Trigonal CsNaLiP from first principles

CsNaLiP was derived from CsNaLiAs (R3m) by replacing As by P.

Structure relaxed by HSE06 in the program VASP. Also run on that structure: RPA@r2SCAN (VASP). Relaxed separately: r2SCAN (VASP) and the machine-learned potential PET-OMAD-S+D3(BJ).

Computing times, on virtual CPUs of a shared Intel Xeon server
Method | k-points | One run
HSE06 (VASP) | 5×5×5 | 5.2 min on 4 CPUs
r2SCAN (VASP) | 8×8×8 | 2.3 min on 1 CPU
OFR2 (VASP) | 8×8×8 | 76 s on 2 CPUs
B3PW91 (VASP) | 4×4×4 | 2.5 min on 6 CPUs
RPA@r2SCAN (VASP) | n/a | 54 min on 16 CPUs
PET-OMAD-S+D3(BJ) | n/a | under 1 s on 1 CPU
One run is the wall time to compute the 4-atom cell from scratch, at fixed geometry with those k-points, plus any analysis of its bands, orbitals and charges, which differs between methods. Semilocal runs correct the energies, forces and stresses of HSE06 (VASP) and B3PW91 (VASP) for a coarse k-mesh, and a single run's time leaves them out. The RPA's time for a cell covers about twenty starts of its program, on the primitive cell and several k-meshes, which count as one run.

The formation energy's elemental references include orthorhombic P. The RPA's numerical error is about 5 meV per atom in a crystal with a clear gap and 15 in one without, or at times three times that, so it doesn't resolve smaller differences.

Trigonal, R3m (No. 160, hexagonal axes), with a = 4.634 Å, c = 19.761 Å
Li 3a (0, 0, 0.4639)
Na 3a (0, 0, 0.1765)
P 3a (0, 0, 0.7968)
Cs 3a (0, 0, 0.0012)

Band gap (eV): HSE06 gives 0.71, r2SCAN gives 0.45
Formation energy (eV/atom): HSE06 gives −0.403, r2SCAN gives −0.488, RPA@r2SCAN gives −0.487, PET-OMAD-S+D3(BJ) gives −0.409
Volume per atom (Å³): HSE06 gives 30.62, r2SCAN gives 30.67, PET-OMAD-S+D3(BJ) gives 27.15
Harmonic-mean electron mass (m_e): r2SCAN gives 0.197
Highest TO phonon at Γ (cm⁻¹): PET-OMAD-S+D3(BJ) gives 357

In HSE06 the gap is nearly direct; the conduction edge is mainly P s and Cs s. The hybrid B3PW91 in the program VASP disagrees on the band gap, giving 1.14 eV. LDA in the program VASP disagrees on the band gap, giving 0.12 eV.

At 0 K, PBEsol in the program Quantum ESPRESSO finds no imaginary vibration at the zone centre, though PET-OMAD-S+D3(BJ) finds almost no stiffness against one strain.